Relaxed structures: Si5C3Ge2

The amount of Ga in Si5C3Ge2 was varied, by putting it in place of one Si atom (site 3 of 3) in cells of 20 and 10 atoms. In each cell the atoms and the lattice relaxed.

Si5C3Ge2 (Imm2), relaxed in PBEsol (GPAW):
{"group": "Imm2", "cell": {"a": 3.262, "b": 17.126, "c": 4.948}, "sites": [["C", "2b", 0, 0.5, 0.9957], ["C", "4d", 0, 0.296, 0.0078], ["Ge", "4d", 0, 0.1076, 0.0087], ["Si", "2a", 0, 0, 0.2921], ["Si", "4d", 0, 0.2178, 0.2916], ["Si", "4d", 0, 0.3994, 0.173]]}

Ga substituting for Si (site 3 of 3) in Si5C3Ge2 (Imm2), 10% Ga, relaxed in PBEsol (GPAW):
20
Lattice="-3.2442 0 5.0247 3.2449 0 5.025 1.6225 8.5548 2.5125" pbc="T T T"
Si 0.003 4.826 3.575
Si 0.025 1.719 4.166
C 0.088 0 4.968
C 3.157 0 4.973
C -0.001 3.49 5
Ge -0.002 6.722 4.983
Si 1.621 0 6.045
Ga -1.621 0 6.097
Si 1.625 3.729 6.087
Si -1.625 3.76 6.084
Si -1.646 6.846 6.682
Si 1.647 6.836 6.679
Ge 1.62 1.833 7.496
Ge -1.619 1.898 7.483
C -1.621 5.089 7.514
C 1.621 5.065 7.513
Si -0.003 4.795 8.596
Si -0.023 1.708 9.195
C 0.002 3.466 10.026
Ge 0.004 6.657 9.996

Ga substituting for Si (site 3 of 3) in Si5C3Ge2 (Imm2), 20% Ga, relaxed in PBEsol (GPAW):
10
Lattice="3.2059 0 0 0 0 5.1125 1.6029 -8.57 -2.5562" pbc="T T T"
Ge 3.206 -6.674 -0.054
C 3.206 -3.477 -0.014
Si 1.603 -3.77 1.089
Ga 1.603 0 1.085
Si 1.603 -6.861 1.705
C 1.603 -5.093 2.543
Ge 1.603 -1.896 2.502
Si 3.206 -4.8 3.646
Si 3.206 -1.709 4.261
C 0 0 4.965
